Ru3NiPt2Al6 (Cmmm)

Ru3NiPt2Al6 was derived from RuNiAl2 (P4/mmm; itself made from CoFe by substitution) by replacing 66.7% of the Ni by Pt in an ordered pattern.

r2SCAN: meta-GGA DFT (VASP), gave the structure
PBEsol: plane-wave DFT (VASP), relaxed for itself
MACE-MPA-0: machine-learned potential, relaxed for itself

Computing times, on virtual CPUs of a shared Intel Xeon server
Method | k-points | One run
r2SCAN (VASP) | 8×6×8 | 3.5 min on 8 CPUs
PBEsol (VASP) | 8×6×8 | 3.2 min on 2 CPUs
MACE-MPA-0 | n/a | under 1 s on 1 CPU
One run is the wall time to compute the 12-atom cell from scratch, at fixed geometry with those k-points, plus any analysis of its bands, orbitals and charges, which differs between methods.

The properties listed below are for a state with no moment on Ni. The density of states is a broadened average over interpolated bands, and can be 20% or more from the value at the Fermi level itself.

The crystal is orthorhombic (Cmmm). Its primitive cell in extended XYZ format, in Å:
12
Lattice="-3.0195 -3.0195 0 0 0 -5.8469 6.0453 -3.0258 0" pbc="T T T"
Al 0 0 -1.524
Al 3.041 -3.041 -1.533
Al -0.016 -3.004 -1.533
Al 0 0 -4.323
Al 3.041 -3.041 -4.314
Al -0.016 -3.004 -4.314
Ni -1.51 -1.51 0
Pt 1.547 -4.566 0
Pt 1.479 -1.479 0
Ru -1.51 -1.51 -2.923
Ru 1.513 -4.532 -2.923
Ru 1.513 -1.513 -2.923

Method | Formation energy (eV/atom) | Volume per atom (Å³) | Bulk modulus (GPa) | Density of states within 0.4 eV of E_F (states/eV per atom)
r2SCAN | −0.920 | 13.35 | n/a | 0.26
PBEsol | −0.840 | 13.28 | n/a | 0.30
MACE-MPA-0 | −0.836 | 13.63 | 204 | n/a

It has no band gap in r2SCAN.

At 0 K, MACE-MPA-0 finds no imaginary vibration in a supercell of 24 atoms.